Relaxed structures: La2Ni2O5

In La2Ni2O5, one Ni atom in 8 (6-fold site) was replaced by In or Au. All runs used one cell of 36 atoms, in which the atoms and the lattice relaxed.

La2Ni2O5 (C2/c), spin-polarized, relaxed in B3LYP:
{"group": "C2/c", "cell": {"a": 7.891, "b": 7.992, "c": 7.597, "beta": 95.92}, "sites": [["La", "8f", 0.2469, 0.2282, 0.2481], ["Ni", "4a", 0, 0, 0], ["Ni", "4b", 0, 0.5, 0], ["O", "4e", 0, 0.4423, 0.75], ["O", "8f", 0.0382, 0.2295, 0.4573], ["O", "8f", 0.2272, 0.0447, 0.9606]]}

In substituting for Ni (6-fold site) in La2Ni2O5 (C2/c), 1 in 8, spin-polarized, relaxed in r2SCAN:
36
Lattice="-0.0041 7.8428 0.0604 7.9016 -0.0034 0.1047 -3.2462 -3.9768 -7.619" pbc="T T T"
Ni 4.656 -3.965 -7.493
Ni 0.716 3.814 -7.479
O -1.157 0.225 -7.362
O 2.799 -3.695 -7.301
O 0.42 -1.927 -7.29
O 4.37 2.047 -7.117
La -1.476 -1.816 -5.755
La 2.538 -1.867 -5.711
La -1.544 1.926 -5.693
O 0.512 3.246 -5.657
O 4.413 -0.373 -5.618
La 2.577 1.928 -5.6
O 0.656 -1.839 -4.264
O 4.598 2.07 -3.986
O 6.115 4.234 -3.865
Ni 0.351 -0.029 -3.768
O 2.224 0.249 -3.81
O -1.521 -0.306 -3.727
Ni 4.302 -0.03 -3.716
In 0.349 3.893 -3.738
Ni 4.3 3.891 -3.686
O 2.486 3.549 -3.506
O 4.002 5.712 -3.385
O 0.047 1.782 -3.272
O 4.191 0.313 -1.813
La 2.179 1.759 -1.781
O 0.186 4.539 -1.819
La 2.243 5.86 -1.783
La 6.024 5.855 -1.772
La 6.066 1.806 -1.721
O 4.23 5.735 -0.254
O 0.282 1.87 -0.247
O 5.805 3.634 -0.131
O 1.855 7.561 -0.114
Ni 3.948 3.905 0.061
Ni 7.884 3.968 0.107

In substituting for Ni (6-fold site) in La2Ni2O5 (C2/c), 1 in 8, spin-polarized, relaxed in PBEsol (doubtful):
36
Lattice="-0.0037 7.7379 0.0453 7.8867 -0.0035 0.1376 -3.2733 -3.91 -7.498" pbc="T T T"
Ni 0.682 3.751 -7.377
Ni 4.615 -3.892 -7.34
O -1.197 0.191 -7.277
O 2.75 -3.675 -7.233
O 0.421 -1.92 -7.185
O 4.363 2.029 -6.952
La -1.504 -1.811 -5.677
La 2.524 -1.872 -5.6
La -1.571 1.881 -5.59
O 0.497 3.176 -5.588
O 4.373 -0.336 -5.484
La 2.553 1.869 -5.493
O 0.623 -1.795 -4.21
O 4.549 2.002 -3.857
O 6.092 4.165 -3.751
O -1.54 -0.255 -3.725
Ni 0.334 -0.021 -3.703
O 2.208 0.213 -3.681
In 0.332 3.848 -3.681
Ni 4.277 -0.023 -3.634
Ni 4.276 3.846 -3.612
O 2.459 3.527 -3.472
O 4.002 5.689 -3.367
O 0.045 1.752 -3.197
O 4.182 0.289 -1.785
O 0.167 4.519 -1.773
La 2.235 5.814 -1.772
La 2.172 1.769 -1.729
La 6.031 1.826 -1.669
La 5.998 5.822 -1.731
O 4.188 5.662 -0.271
O 0.247 1.877 -0.221
O 1.861 7.504 -0.084
O 5.804 3.628 -0.036
Ni 3.94 3.846 0.071
Ni 7.869 3.941 0.153

Au substituting for Ni (6-fold site) in La2Ni2O5 (C2/c), 1 in 8, spin-polarized, relaxed in r2SCAN:
36
Lattice="0.0944 7.7688 0.0444 7.6584 0.0929 0.0397 -3.138 -3.9639 -7.879" pbc="T T T"
O 2.692 -3.621 -7.775
Ni 0.778 3.829 -7.782
Ni 0.733 -0.04 -7.726
O 4.33 2.067 -7.593
O 0.481 -1.903 -7.523
O -1.099 0.252 -7.543
La 2.665 -1.937 -5.984
La 2.597 1.828 -5.981
La -1.317 -1.793 -5.948
O 4.357 -0.219 -5.869
La -1.439 2.032 -5.936
O 0.667 3.36 -5.844
O 4.895 4.278 -5.562
O 0.805 -1.744 -4.434
O 4.497 2.09 -4.237
O 2.165 0.458 -4.062
Ni 0.369 -0.017 -3.918
Ni 4.198 0.03 -3.899
Au 0.416 3.868 -3.896
Ni 4.246 3.914 -3.876
O -1.427 -0.491 -3.775
O 3.994 5.739 -3.516
O -0.067 1.711 -3.403
O 3.597 3.551 -2.19
O 4.04 0.279 -1.928
La 2.055 1.76 -1.889
O 0.166 4.376 -1.948
La 2.272 5.704 -1.857
La 5.732 1.997 -1.813
La 5.894 6.001 -1.772
O 0.258 1.87 -0.314
O 1.932 7.484 -0.25
O 4.161 5.762 -0.16
Ni 0.006 0.007 -0.111
O 5.705 3.681 -0.022
Ni 0.055 3.907 -0.011

Au substituting for Ni (6-fold site) in La2Ni2O5 (C2/c), 1 in 8, spin-polarized, relaxed in PBEsol:
36
Lattice="0.0935 7.7201 0.0435 7.5594 0.0927 0.0246 -3.0825 -3.9389 -7.7937" pbc="T T T"
O 2.658 -3.584 -7.737
Ni 4.523 0.051 -7.743
Ni 0.729 -0.039 -7.647
O 0.476 -1.906 -7.469
O 4.281 2.048 -7.515
O -1.096 0.261 -7.436
La 2.61 -1.947 -5.923
La -1.292 -1.784 -5.89
La 2.564 1.816 -5.921
La -1.386 2.035 -5.866
O 4.295 -0.213 -5.787
O 0.687 3.395 -5.845
O 4.815 4.238 -5.545
O 0.786 -1.77 -4.344
O 4.455 2.069 -4.196
O 2.176 0.438 -4.017
Ni 0.372 -0.016 -3.88
Ni 4.152 0.03 -3.868
Au 0.419 3.844 -3.858
Ni 4.198 3.89 -3.846
O -1.433 -0.47 -3.743
O 3.942 5.711 -3.495
O -0.043 1.738 -3.415
O 3.582 3.542 -2.147
O 4.008 0.274 -1.948
La 2.036 1.751 -1.87
O 0.15 4.293 -1.871
La 5.693 2.007 -1.812
La 2.223 5.653 -1.85
La 5.833 5.964 -1.771
O 0.268 1.874 -0.29
O 1.933 7.427 -0.28
O 4.115 5.732 -0.177
Ni 0.015 0.007 -0.112
O 5.645 3.645 0.002
Ni 3.874 7.729 0.051
